Tetragonal HfSnSi2O8 from first principles

HfSnSi2O8 was derived from HfZrSi2O8 (I-4; itself made from ZrSiO4 by substitution) by replacing Zr by Sn.

The geometry is from PBEsol (VASP, 520 eV cutoff) under symmetry constraints. Single-point runs followed with the hybrid HSE06@PBE (GPAW) and LAK (VASP). Values from the machine-learned potential SevenNet-0 follow a separate relaxation.

Computing times, on virtual CPUs of a shared server
Method | k-points | One run
PBEsol (VASP) | 7×7×7 | not given
LAK (VASP) | 7×7×7 | not given
HSE06@PBE (GPAW) | 4×4×4 | 5.2 min on 8 CPUs
SevenNet-0 | n/a | under 1 s on 1 CPU
One run is the wall time to compute the 12-atom cell from scratch, at fixed geometry with those k-points, plus any analysis of its bands, orbitals and charges, which differs between methods.

Property | Method and value
Band gap (eV) | PBEsol gives 3.00, HSE06@PBE gives 4.86, LAK gives 4.12
Formation energy (eV/atom) | PBEsol gives −2.721, SevenNet-0 gives −2.599
Volume per atom (Å³) | PBEsol gives 9.69, SevenNet-0 gives 9.97
Bulk modulus (GPa) | SevenNet-0 gives 211
Harmonic-mean electron mass (m_e) | PBEsol gives 0.444, LAK gives 0.505

In PBEsol the gap is direct; the valence edge is mainly O p; the conduction edge is mainly Sn s and O s.

At 0 K, SevenNet-0 finds no imaginary vibration in a supercell of 48 atoms.

The crystal is tetragonal (I-4). Its primitive cell in extended XYZ format, in Å:
12
Lattice="-4.6993 0 0 0 -4.6993 0 2.3496 2.3496 5.2676" pbc="T T T"
O -3.481 -1.57 1.822
O 1.593 -1.114 4.442
O -1.593 1.114 4.442
O -1.219 -3.13 1.822
O -3.464 -3.943 0.826
O -0.78 -1.131 3.446
O 0.78 1.131 3.446
O -1.235 -0.756 0.826
Si 0 0 0
Si 0 -2.35 2.634
Sn -2.35 -2.35 0
Hf -2.35 0 2.634

Hf has 8 O at 2.10 to 2.25 Å; Si has 4 O at 1.66 to 1.67 Å; Sn has 8 O at 2.11 to 2.28 Å.